Relaxed structures: YScInAl

In YScInAl, every Sc atom was replaced by Ti, Zr or Hf. Each began in the structure of YScInAl, and the atoms and the lattice relaxed within its symmetry.

YScInAl (P4mm), relaxed in LDA (VASP):
{"group": "P4mm", "cell": {"a": 3.485, "c": 7.042}, "sites": [["Al", "1b", 0.5, 0.5, 0.258], ["In", "1b", 0.5, 0.5, 0.7168], ["Sc", "1a", 0, 0, 0.4785], ["Y", "1a", 0, 0, 0.9979]]}

YScInAl (P4mm), relaxed in r2SCAN+D3(BJ)-ATM (our DFT code):
{"group": "P4mm", "cell": {"a": 3.541, "c": 7.171}, "sites": [["Al", "1b", 0.5, 0.5, 0.2587], ["In", "1b", 0.5, 0.5, 0.7161], ["Sc", "1a", 0, 0, 0.4776], ["Y", "1a", 0, 0, 0.9988]]}

YScInAl (P4mm), relaxed in MS-B86bl (VASP):
{"group": "P4mm", "cell": {"a": 3.573, "c": 7.239}, "sites": [["Al", "1b", 0.5, 0.5, 0.2571], ["In", "1b", 0.5, 0.5, 0.7174], ["Sc", "1a", 0, 0, 0.4782], ["Y", "1a", 0, 0, 0.9985]]}

YTiInAl (P4mm), spin-polarized, not the ground state, unstable to distortion according to a learned potential, relaxed in PBEsol (our DFT code):
{"group": "P4mm", "cell": {"a": 3.495, "c": 6.748}, "sites": [["Al", "1b", 0.5, 0.5, 0.2788], ["In", "1b", 0.5, 0.5, 0.7019], ["Ti", "1a", 0, 0, 0.4727], ["Y", "1a", 0, 0, 0.9978]]}

YTiInAl (P4mm), spin-polarized, not the ground state, unstable to distortion according to a learned potential, relaxed in LDA (VASP):
{"group": "P4mm", "cell": {"a": 3.467, "c": 6.635}, "sites": [["Al", "1b", 0.5, 0.5, 0.2789], ["In", "1b", 0.5, 0.5, 0.702], ["Ti", "1a", 0, 0, 0.4738], ["Y", "1a", 0, 0, 0.9965]]}

YTiInAl (P4mm), spin-polarized, not the ground state, unstable to distortion according to a learned potential, relaxed in r2SCAN+D3(BJ)-ATM (our DFT code):
{"group": "P4mm", "cell": {"a": 3.519, "c": 6.813}, "sites": [["Al", "1b", 0.5, 0.5, 0.2804], ["In", "1b", 0.5, 0.5, 0.7013], ["Ti", "1a", 0, 0, 0.4705], ["Y", "1a", 0, 0, 0.999]]}

YTiInAl (P4mm), spin-polarized, not the ground state, unstable to distortion according to a learned potential, relaxed in MS-B86bl (VASP):
{"group": "P4mm", "cell": {"a": 3.557, "c": 6.818}, "sites": [["Al", "1b", 0.5, 0.5, 0.2785], ["In", "1b", 0.5, 0.5, 0.702], ["Ti", "1a", 0, 0, 0.4727], ["Y", "1a", 0, 0, 0.9981]]}

YTiInAl (P4mm), spin-polarized, not the ground state, unstable to distortion according to a learned potential, relaxed in HSE06 (our DFT code):
{"group": "P4mm", "cell": {"a": 3.545, "c": 6.84}, "sites": [["Al", "1b", 0.5, 0.5, 0.2791], ["In", "1b", 0.5, 0.5, 0.7033], ["Ti", "1a", 0, 0, 0.4698], ["Y", "1a", 0, 0, 0.999]]}

YZrInAl (P4mm), unstable to distortion according to a learned potential, relaxed in PBEsol (our DFT code):
{"group": "P4mm", "cell": {"a": 3.672, "c": 6.553}, "sites": [["Al", "1b", 0.5, 0.5, 0.2656], ["In", "1b", 0.5, 0.5, 0.7165], ["Y", "1a", 0, 0, 0.9926], ["Zr", "1a", 0, 0, 0.4765]]}

YZrInAl (P4mm), unstable to distortion according to a learned potential, relaxed in LDA (VASP):
{"group": "P4mm", "cell": {"a": 3.654, "c": 6.442}, "sites": [["Al", "1b", 0.5, 0.5, 0.2646], ["In", "1b", 0.5, 0.5, 0.7174], ["Y", "1a", 0, 0, 0.992], ["Zr", "1a", 0, 0, 0.4772]]}

YZrInAl (P4mm), unstable to distortion according to a learned potential, relaxed in r2SCAN+D3(BJ)-ATM (our DFT code):
{"group": "P4mm", "cell": {"a": 3.69, "c": 6.617}, "sites": [["Al", "1b", 0.5, 0.5, 0.2673], ["In", "1b", 0.5, 0.5, 0.7153], ["Y", "1a", 0, 0, 0.9926], ["Zr", "1a", 0, 0, 0.476]]}

YZrInAl (P4mm), unstable to distortion according to a learned potential, relaxed in MS-B86bl (VASP):
{"group": "P4mm", "cell": {"a": 3.709, "c": 6.662}, "sites": [["Al", "1b", 0.5, 0.5, 0.2674], ["In", "1b", 0.5, 0.5, 0.7146], ["Y", "1a", 0, 0, 0.9923], ["Zr", "1a", 0, 0, 0.4769]]}

YZrInAl (P4mm), unstable to distortion according to a learned potential, relaxed in HSE06 (our DFT code):
{"group": "P4mm", "cell": {"a": 3.701, "c": 6.635}, "sites": [["Al", "1b", 0.5, 0.5, 0.2685], ["In", "1b", 0.5, 0.5, 0.7145], ["Y", "1a", 0, 0, 0.9923], ["Zr", "1a", 0, 0, 0.4758]]}

YHfInAl (P4mm), relaxed in PBEsol (our DFT code):
{"group": "P4mm", "cell": {"a": 3.138, "c": 8.708}, "sites": [["Al", "1b", 0.5, 0.5, 0.2528], ["Hf", "1a", 0, 0, 0.4726], ["In", "1b", 0.5, 0.5, 0.7247], ["Y", "1a", 0, 0, 0.0011]]}

YHfInAl (P4mm), relaxed in LDA (VASP):
{"group": "P4mm", "cell": {"a": 3.097, "c": 8.665}, "sites": [["Al", "1b", 0.5, 0.5, 0.2527], ["Hf", "1a", 0, 0, 0.473], ["In", "1b", 0.5, 0.5, 0.7248], ["Y", "1a", 0, 0, 0.0007]]}

YHfInAl (P4mm), relaxed in r2SCAN+D3(BJ)-ATM (our DFT code):
{"group": "P4mm", "cell": {"a": 3.154, "c": 8.746}, "sites": [["Al", "1b", 0.5, 0.5, 0.2532], ["Hf", "1a", 0, 0, 0.472], ["In", "1b", 0.5, 0.5, 0.7241], ["Y", "1a", 0, 0, 0.0019]]}

YHfInAl (P4mm), relaxed in MS-B86bl (VASP):
{"group": "P4mm", "cell": {"a": 3.174, "c": 8.768}, "sites": [["Al", "1b", 0.5, 0.5, 0.2541], ["Hf", "1a", 0, 0, 0.4729], ["In", "1b", 0.5, 0.5, 0.7235], ["Y", "1a", 0, 0, 0.0006]]}

YHfInAl (P4mm), relaxed in HSE06 (our DFT code):
{"group": "P4mm", "cell": {"a": 3.141, "c": 8.946}, "sites": [["Al", "1b", 0.5, 0.5, 0.2524], ["Hf", "1a", 0, 0, 0.4671], ["In", "1b", 0.5, 0.5, 0.7249], ["Y", "1a", 0, 0, 0.0068]]}

YTiInAl (P4mm), held on the lattice of YScInAl, spin-polarized, relaxed in r2SCAN (our DFT code):
{"group": "P4mm", "cell": {"a": 3.56, "c": 7.197}, "sites": [["Al", "1b", 0.5, 0.5, 0.2839], ["In", "1b", 0.5, 0.5, 0.6985], ["Ti", "1a", 0, 0, 0.4671], ["Y", "1a", 0, 0, 0.0017]]}

YTiInAl (P4mm), held on the lattice of YScInAl, spin-polarized, relaxed in PBEsol (our DFT code):
{"group": "P4mm", "cell": {"a": 3.522, "c": 7.123}, "sites": [["Al", "1b", 0.5, 0.5, 0.2814], ["In", "1b", 0.5, 0.5, 0.6993], ["Ti", "1a", 0, 0, 0.4701], ["Y", "1a", 0, 0, 0.0004]]}

YTiInAl (P4mm), held on the lattice of YScInAl, spin-polarized, relaxed in LDA (VASP):
{"group": "P4mm", "cell": {"a": 3.485, "c": 7.042}, "sites": [["Al", "1b", 0.5, 0.5, 0.2816], ["In", "1b", 0.5, 0.5, 0.6993], ["Ti", "1a", 0, 0, 0.4717], ["Y", "1a", 0, 0, 0.9986]]}

YTiInAl (P4mm), held on the lattice of YScInAl, spin-polarized, relaxed in r2SCAN+D3(BJ)-ATM (our DFT code):
{"group": "P4mm", "cell": {"a": 3.542, "c": 7.17}, "sites": [["Al", "1b", 0.5, 0.5, 0.2835], ["In", "1b", 0.5, 0.5, 0.6988], ["Ti", "1a", 0, 0, 0.4675], ["Y", "1a", 0, 0, 0.0014]]}

YTiInAl (P4mm), held on the lattice of YScInAl, spin-polarized, relaxed in MS-B86bl (VASP):
{"group": "P4mm", "cell": {"a": 3.573, "c": 7.24}, "sites": [["Al", "1b", 0.5, 0.5, 0.2814], ["In", "1b", 0.5, 0.5, 0.6987], ["Ti", "1a", 0, 0, 0.4701], ["Y", "1a", 0, 0, 0.0011]]}

YTiInAl (P4mm), held on the lattice of YScInAl, spin-polarized, relaxed in HSE06 (our DFT code):
{"group": "P4mm", "cell": {"a": 3.545, "c": 7.26}, "sites": [["Al", "1b", 0.5, 0.5, 0.281], ["In", "1b", 0.5, 0.5, 0.7012], ["Ti", "1a", 0, 0, 0.4656], ["Y", "1a", 0, 0, 0.0034]]}
